Relaxed structures: K3Bi

In K3Bi, one Bi atom in 6 was replaced by S, Se or Te. All runs used one cell of 24 atoms, in which the atoms and the lattice relaxed.

S substituting for Bi in K3Bi (P63/mmc), 1 in 6, spin-polarized, relaxed in r2SCAN (VASP):
{"group": "P-62m", "cell": {"a": 10.634, "c": 10.915}, "sites": [["Bi", "2d", "1/3", "2/3", 0.5], ["Bi", "3f", 0, 0.6634, 0], ["K", "2e", 0, 0, 0.1915], ["K", "3f", 0, 0.3263, 0], ["K", "3g", 0, 0.2966, 0.5], ["K", "4h", "1/3", "2/3", 0.1629], ["K", "6i", 0, 0.6339, 0.3282], ["S", "1b", 0, 0, 0.5]]}

S substituting for Bi in K3Bi (P63/mmc), 1 in 6, spin-polarized, relaxed in PBEsol (VASP):
{"group": "P-62m", "cell": {"a": 10.55, "c": 10.831}, "sites": [["Bi", "2d", "1/3", "2/3", 0.5], ["Bi", "3f", 0, 0.6629, 0], ["K", "2e", 0, 0, 0.1931], ["K", "3f", 0, 0.3257, 0], ["K", "3g", 0, 0.2957, 0.5], ["K", "4h", "1/3", "2/3", 0.1633], ["K", "6i", 0, 0.6329, 0.3276], ["S", "1b", 0, 0, 0.5]]}

Se substituting for Bi in K3Bi (P63/mmc), 1 in 6, spin-polarized, relaxed in r2SCAN (VASP):
{"group": "P-62m", "cell": {"a": 10.645, "c": 10.957}, "sites": [["Bi", "2d", "1/3", "2/3", 0.5], ["Bi", "3f", 0, 0.6664, 0], ["K", "2e", 0, 0, 0.1807], ["K", "3f", 0, 0.3307, 0], ["K", "3g", 0, 0.3102, 0.5], ["K", "4h", "1/3", "2/3", 0.1646], ["K", "6i", 0, 0.6451, 0.3285], ["Se", "1b", 0, 0, 0.5]]}

Se substituting for Bi in K3Bi (P63/mmc), 1 in 6, spin-polarized, relaxed in PBEsol (VASP):
{"group": "P-62m", "cell": {"a": 10.56, "c": 10.87}, "sites": [["Bi", "2d", "1/3", "2/3", 0.5], ["Bi", "3f", 0, 0.6663, 0], ["K", "2e", 0, 0, 0.1815], ["K", "3f", 0, 0.3304, 0], ["K", "3g", 0, 0.3098, 0.5], ["K", "4h", "1/3", "2/3", 0.165], ["K", "6i", 0, 0.6448, 0.3279], ["Se", "1b", 0, 0, 0.5]]}

Te substituting for Bi in K3Bi (P63/mmc), 1 in 6, spin-polarized, relaxed in r2SCAN (VASP):
{"group": "P-62m", "cell": {"a": 10.705, "c": 11.04}, "sites": [["Bi", "2d", "1/3", "2/3", 0.5], ["Bi", "3f", 0, 0.6694, 0], ["K", "2e", 0, 0, 0.1677], ["K", "3f", 0, 0.3352, 0], ["K", "3g", 0, 0.3288, 0.5], ["K", "4h", "1/3", "2/3", 0.1664], ["K", "6i", 0, 0.6557, 0.3277], ["Te", "1b", 0, 0, 0.5]]}

Te substituting for Bi in K3Bi (P63/mmc), 1 in 6, spin-polarized, relaxed in PBEsol (VASP):
{"group": "P-62m", "cell": {"a": 10.62, "c": 10.948}, "sites": [["Bi", "2d", "1/3", "2/3", 0.5], ["Bi", "3f", 0, 0.6694, 0], ["K", "2e", 0, 0, 0.1688], ["K", "3f", 0, 0.3349, 0], ["K", "3g", 0, 0.3282, 0.5], ["K", "4h", "1/3", "2/3", 0.167], ["K", "6i", 0, 0.6557, 0.3272], ["Te", "1b", 0, 0, 0.5]]}
